Relaxed structures: In2S3

In In2S3, every In atom was replaced by Al, Ga or Sb. Each began in the structure of In2S3, and the atoms and the lattice relaxed within its symmetry.

In2S3 (P-3m1), relaxed in PBE+D3(BJ) (VASP):
{"group": "P-3m1", "cell": {"a": 3.808, "c": 8.955}, "sites": [["In", "2d", "1/3", "2/3", 0.8013], ["S", "1a", 0, 0, 0], ["S", "2d", "1/3", "2/3", 0.3362]]}

Al2S3 (P-3m1), unstable to distortion according to a learned potential, relaxed in PBE+D3(BJ) (VASP):
{"group": "P-3m1", "cell": {"a": 3.461, "c": 8.744}, "sites": [["Al", "2d", "1/3", "2/3", 0.1908], ["S", "1a", 0, 0, 0], ["S", "2d", "1/3", "2/3", 0.6803]]}

Ga2S3 (P-3m1), unstable to distortion according to a learned potential, relaxed in PBE+D3(BJ) (VASP):
{"group": "P-3m1", "cell": {"a": 3.529, "c": 8.771}, "sites": [["Ga", "2d", "1/3", "2/3", 0.193], ["S", "1a", 0, 0, 0], ["S", "2d", "1/3", "2/3", 0.6759]]}

Sb2S3 (P-3m1), relaxed in PBE+D3(BJ) (VASP):
{"group": "P-3m1", "cell": {"a": 3.874, "c": 9.29}, "sites": [["S", "1a", 0, 0, 0], ["S", "2d", "1/3", "2/3", 0.3485], ["Sb", "2d", "1/3", "2/3", 0.8067]]}

Ga2S3 (P-3m1), held on the lattice of In2S3, relaxed in PBE+D3(BJ) (VASP):
{"group": "P-3m1", "cell": {"a": 3.808, "c": 8.955}, "sites": [["Ga", "2d", "1/3", "2/3", 0.1879], ["S", "1a", 0, 0, 0], ["S", "2d", "1/3", "2/3", 0.6951]]}
